Relaxed structures: CuIn4AlO8

One point defect at a time was put into CuIn4AlO8: O vacancy (next to 1 Al); In vacancy; H interstitial. The perfect cell has 28 atoms. Its lattice was held, and the atoms relaxed.

A neutral O vacancy (next to 1 Al) in CuIn4AlO8 (F-43m), 28-atom cell, spin-polarized, relaxed in r2SCAN:
27
Lattice="4.4357 0 4.4357 4.4357 0 -4.4357 0 8.8714 0" pbc="T T T"
O 3.48 3.359 -3.33
In 3.431 5.47 -3.225
In 5.5 1.23 -1.196
In 3.282 7.869 -1.153
O 3.341 1.102 -1.095
O 5.435 7.914 -1.133
O 1.106 3.359 -0.956
In 1.211 5.47 -1.005
O 3.424 5.59 -1.012
O 5.614 3.506 -0.916
Al 4.538 4.534 0.102
O 5.384 1.041 0.948
O 7.677 7.688 1.024
In 5.449 7.772 1.013
O 3.302 7.914 0.999
In 3.239 1.23 1.064
O 1.137 5.455 1.137
In 1.207 3.29 1.207
O 3.52 3.506 1.179
O 5.6 5.591 1.165
Cu 6.535 2.195 2.099
Cu 2.391 6.728 2.391
O 5.459 7.688 3.242
O 3.374 1.003 3.374
In 3.407 3.313 3.407
O 3.494 5.506 3.494
Al 3.836 8.231 3.836

A neutral O vacancy (next to 1 Al) in CuIn4AlO8 (F-43m), 28-atom cell, spin-polarized, relaxed in PBEsol:
27
Lattice="4.4337 0 4.4337 4.4337 0 -4.4337 0 8.8673 0" pbc="T T T"
O 3.46 3.345 -3.328
In 3.433 5.468 -3.22
In 5.509 1.235 -1.18
O 3.336 1.118 -1.098
In 3.285 7.873 -1.149
O 5.45 7.908 -1.135
O 1.106 3.345 -0.974
In 1.214 5.468 -1.001
O 3.424 5.594 -1.01
O 5.611 3.505 -0.92
Al 4.538 4.539 0.104
O 5.403 1.055 0.97
O 7.673 7.681 1.027
In 5.453 7.769 1.019
O 3.299 7.908 1.017
In 3.254 1.235 1.075
O 1.146 5.444 1.146
In 1.196 3.266 1.196
O 3.514 3.505 1.177
O 5.603 5.589 1.17
Cu 6.547 2.2 2.114
Cu 2.361 6.709 2.361
O 5.461 7.681 3.24
O 3.365 0.996 3.365
In 3.395 3.33 3.395
O 3.488 5.537 3.488
Al 3.802 8.189 3.802

A neutral In vacancy in CuIn4AlO8 (F-43m), 28-atom cell, spin-polarized, relaxed in r2SCAN:
27
Lattice="4.4357 0 4.4357 4.4357 0 -4.4357 0 8.8714 0" pbc="T T T"
O 3.354 7.761 -3.307
O 3.366 3.315 -3.234
Cu 2.357 2.26 -2.079
O 3.271 5.553 -1.165
O 1.201 3.315 -1.07
O 5.365 3.357 -1.136
O 1.128 7.761 -1.082
In 3.342 7.767 -1.094
O 3.447 1.061 -0.988
In 5.69 1.24 -0.997
O 5.493 7.843 -1.041
Al 4.329 4.398 -0.106
Al 0.031 8.836 0.031
O 3.3 3.357 0.929
In 7.664 5.416 0.968
O 0.96 5.503 0.96
O 5.45 5.514 1.015
O 5.568 1.046 1.133
O 1.131 1.06 1.131
In 1.127 3.341 1.127
O 3.395 7.843 1.057
In 5.55 7.777 1.115
In 3.439 1.24 1.254
Cu 2.19 6.699 2.19
In 5.404 5.416 3.229
O 3.317 5.742 3.317
O 3.375 0.873 3.375

A neutral In vacancy in CuIn4AlO8 (F-43m), 28-atom cell, spin-polarized, relaxed in PBEsol:
27
Lattice="4.4337 0 4.4337 4.4337 0 -4.4337 0 8.8673 0" pbc="T T T"
O 3.346 7.748 -3.31
O 3.374 3.328 -3.229
Cu 2.334 2.252 -2.099
O 3.267 5.554 -1.167
O 1.204 3.328 -1.059
O 5.379 3.354 -1.135
O 1.124 7.748 -1.088
In 3.339 7.765 -1.095
O 5.496 7.834 -1.051
O 3.451 1.051 -0.983
In 5.68 1.234 -1.001
Al 4.323 4.39 -0.11
Al 0.028 8.83 0.028
O 3.299 3.354 0.945
In 7.662 5.415 0.972
O 0.991 5.534 0.991
O 5.445 5.512 1.011
O 1.129 1.059 1.129
In 1.126 3.338 1.126
O 3.383 7.834 1.062
In 5.543 7.769 1.109
O 5.586 1.061 1.152
In 3.432 1.234 1.247
Cu 2.171 6.675 2.171
In 5.405 5.415 3.228
O 3.317 5.741 3.317
O 3.369 0.88 3.369

A neutral H interstitial in CuIn4AlO8 (F-43m), 28-atom cell, spin-polarized, relaxed in r2SCAN:
29
Lattice="4.4357 0 4.4357 4.4357 0 -4.4357 0 8.8714 0" pbc="T T T"
O 3.373 0.922 -1.063
In 5.507 1.018 -1.112
O 5.468 3.279 -1.134
O 3.316 5.409 -1.12
In 3.319 7.66 -1.117
O 5.449 7.747 -1.027
Al 4.382 4.323 -0.054
O 5.458 0.97 1.022
In 1.045 3.137 1.045
O 3.302 3.279 1.032
O 7.803 3.305 0.995
O 0.981 5.334 0.981
O 5.444 5.411 1.009
O 3.408 7.748 1.013
O 1.055 0.933 1.055
In 3.324 1.019 1.07
In 7.665 5.411 1.068
In 5.54 7.719 1.104
O 7.79 7.664 1.052
H 1.554 5.902 1.555
Cu 6.651 2.113 2.215
Cu 2.6 6.986 2.599
In 5.503 5.411 3.23
O 3.341 0.956 3.341
In 3.29 3.223 3.29
O 5.431 3.305 3.368
O 3.391 5.368 3.392
O 5.488 7.664 3.355
Al 4.416 8.758 4.416

A neutral H interstitial in CuIn4AlO8 (F-43m), 28-atom cell, spin-polarized, relaxed in PBEsol:
29
Lattice="4.4337 0 4.4337 4.4337 0 -4.4337 0 8.8673 0" pbc="T T T"
O 3.359 0.933 -1.075
In 5.502 1.02 -1.111
O 5.467 3.276 -1.138
O 3.313 5.41 -1.121
In 3.319 7.657 -1.114
O 5.457 7.74 -1.031
Al 4.38 4.321 -0.053
O 5.466 0.983 1.032
In 1.04 3.133 1.041
O 3.296 3.275 1.033
O 7.785 3.289 1.005
O 0.981 5.329 0.981
O 5.443 5.414 1.01
O 3.403 7.74 1.023
O 1.055 0.93 1.055
In 3.322 1.02 1.068
In 7.663 5.406 1.068
In 5.54 7.719 1.106
O 7.784 7.656 1.056
H 1.566 5.902 1.567
Cu 6.645 2.112 2.212
Cu 2.606 6.991 2.606
In 5.502 5.406 3.23
O 3.334 0.959 3.334
In 3.287 3.223 3.287
O 5.439 3.289 3.352
O 3.383 5.376 3.383
O 5.49 7.656 3.35
Al 4.409 8.751 4.409
